Relaxed structures: Zr2V3Mn

In Zr2V3Mn, one Zr atom in 8 was replaced by Ti, Nb or Hf. All runs used one cell of 24 atoms, in which the atoms and the lattice relaxed.

Zr2V3Mn (R-3m), relaxed in r2SCAN:
{"group": "R-3m", "cell": {"a": 5.301, "c": 11.722}, "sites": [["Mn", "3a", 0, 0, 0], ["V", "9d", 0, 0.5, 0.5], ["Zr", "6c", 0, 0, 0.3734]]}

Zr2V3Mn (R-3m), relaxed in r2SCAN+rVV10+SOC:
{"group": "R-3m", "cell": {"a": 5.291, "c": 11.667}, "sites": [["Mn", "3a", 0, 0, 0], ["V", "9d", 0, 0.5, 0.5], ["Zr", "6c", 0, 0, 0.3735]]}

Ti substituting for Zr in Zr2V3Mn (R-3m), 1 in 8, relaxed in r2SCAN:
{"group": "R3m", "cell": {"a": 10.558, "c": 11.662}, "sites": [["Mn", "3a", 0, 0, 0.9993], ["Mn", "9b", 0.1672, 0.3345, 0.3337], ["Ti", "3a", 0, 0, 0.6276], ["V", "9b", 0.0837, 0.1673, 0.1668], ["V", "9b", 0.1656, 0.0828, 0.8304], ["V", "18c", 0.0003, 0.2465, 0.5013], ["Zr", "3a", 0, 0, 0.3753], ["Zr", "9b", 0.0001, 0.5, 0.6262], ["Zr", "9b", 0.0026, 0.5013, 0.373]]}

Ti substituting for Zr in Zr2V3Mn (R-3m), 1 in 8, relaxed in PBEsol:
{"group": "R3m", "cell": {"a": 10.368, "c": 11.756}, "sites": [["Mn", "3a", 0, 0, 0.999], ["Mn", "9b", 0.1674, 0.3348, 0.3338], ["Ti", "3a", 0, 0, 0.6267], ["V", "9b", 0.0835, 0.1671, 0.1668], ["V", "9b", 0.1656, 0.0828, 0.8304], ["V", "18c", 0.0003, 0.2469, 0.5013], ["Zr", "3a", 0, 0, 0.3756], ["Zr", "9b", 0.0001, 0.5001, 0.6259], ["Zr", "9b", 0.0026, 0.5013, 0.3733]]}

Ti substituting for Zr in Zr2V3Mn (R-3m), 1 in 8, relaxed in r2SCAN+rVV10+SOC:
{"group": "R3m", "cell": {"a": 10.535, "c": 11.612}, "sites": [["Mn", "3a", 0, 0, 0.9993], ["Mn", "9b", 0.1672, 0.3344, 0.3336], ["Ti", "3a", 0, 0, 0.6275], ["V", "9b", 0.0837, 0.1675, 0.1669], ["V", "9b", 0.1657, 0.0828, 0.8304], ["V", "18c", 0.0003, 0.2465, 0.5013], ["Zr", "3a", 0, 0, 0.3752], ["Zr", "9b", 0.0001, 0.5001, 0.6261], ["Zr", "9b", 0.0025, 0.5012, 0.373]]}

Nb substituting for Zr in Zr2V3Mn (R-3m), 1 in 8, relaxed in r2SCAN:
{"group": "R3m", "cell": {"a": 10.52, "c": 11.774}, "sites": [["Mn", "3a", 0, 0, 0], ["Mn", "9b", 0.1675, 0.3349, 0.3336], ["Nb", "3a", 0, 0, 0.6269], ["V", "9b", 0.0839, 0.1677, 0.1669], ["V", "9b", 0.1654, 0.0827, 0.8309], ["V", "18c", 0.0009, 0.2476, 0.5007], ["Zr", "3a", 0, 0, 0.375], ["Zr", "9b", 0.0014, 0.5007, 0.3737], ["Zr", "9b", 0.1667, 0.3334, 0.9597]]}

Nb substituting for Zr in Zr2V3Mn (R-3m), 1 in 8, relaxed in PBEsol:
{"group": "R3m", "cell": {"a": 10.354, "c": 11.824}, "sites": [["Mn", "3a", 0, 0, 0.9997], ["Mn", "9b", 0.1675, 0.3349, 0.3335], ["Nb", "3a", 0, 0, 0.6265], ["V", "9b", 0.0837, 0.1674, 0.1669], ["V", "9b", 0.1654, 0.0827, 0.8312], ["V", "18c", 0.0008, 0.2479, 0.5007], ["Zr", "3a", 0, 0, 0.3752], ["Zr", "9b", 0.0016, 0.5008, 0.3738], ["Zr", "9b", 0.1667, 0.3334, 0.9595]]}

Nb substituting for Zr in Zr2V3Mn (R-3m), 1 in 8, relaxed in r2SCAN+rVV10+SOC:
{"group": "R3m", "cell": {"a": 10.507, "c": 11.71}, "sites": [["Mn", "3a", 0, 0, 0.9999], ["Mn", "9b", 0.1674, 0.3349, 0.3336], ["Nb", "3a", 0, 0, 0.627], ["V", "9b", 0.0839, 0.1678, 0.1669], ["V", "9b", 0.1655, 0.0828, 0.8309], ["V", "18c", 0.0009, 0.2476, 0.5006], ["Zr", "3a", 0, 0, 0.3749], ["Zr", "9b", 0.0013, 0.5007, 0.3737], ["Zr", "9b", 0.1667, 0.3334, 0.9597]]}

Hf substituting for Zr in Zr2V3Mn (R-3m), 1 in 8, relaxed in r2SCAN:
{"group": "R3m", "cell": {"a": 10.586, "c": 11.725}, "sites": [["Hf", "3a", 0, 0, 0.6267], ["Mn", "3a", 0, 0, 0.0001], ["Mn", "9b", 0.1672, 0.3344, 0.3332], ["V", "9b", 0.0836, 0.1673, 0.1666], ["V", "9b", 0.1665, 0.0832, 0.8333], ["V", "18c", 0.0002, 0.2485, 0.5002], ["Zr", "3a", 0, 0, 0.3726], ["Zr", "9b", 0.0001, 0.5, 0.6264], ["Zr", "9b", 0.0009, 0.5005, 0.3736]]}

Hf substituting for Zr in Zr2V3Mn (R-3m), 1 in 8, relaxed in PBEsol:
{"group": "R3m", "cell": {"a": 10.395, "c": 11.819}, "sites": [["Hf", "3a", 0, 0, 0.6262], ["Mn", "3a", 0, 0, 0], ["Mn", "9b", 0.1672, 0.3345, 0.3333], ["V", "9b", 0.0835, 0.167, 0.1667], ["V", "9b", 0.1664, 0.0832, 0.8331], ["V", "18c", 0.0002, 0.2489, 0.5002], ["Zr", "3a", 0, 0, 0.3733], ["Zr", "9b", 0, 0.5, 0.626], ["Zr", "9b", 0.0006, 0.5003, 0.3739]]}

Hf substituting for Zr in Zr2V3Mn (R-3m), 1 in 8, relaxed in r2SCAN+rVV10+SOC:
{"group": "R3m", "cell": {"a": 10.561, "c": 11.677}, "sites": [["Hf", "3a", 0, 0, 0.6266], ["Mn", "3a", 0, 0, 0.0001], ["Mn", "9b", 0.1673, 0.3345, 0.3333], ["V", "9b", 0.0837, 0.1673, 0.1667], ["V", "9b", 0.1665, 0.0832, 0.8332], ["V", "18c", 0.0003, 0.2485, 0.5002], ["Zr", "3a", 0, 0, 0.3726], ["Zr", "9b", 0.0001, 0.5, 0.6263], ["Zr", "9b", 0.0009, 0.5005, 0.3736]]}
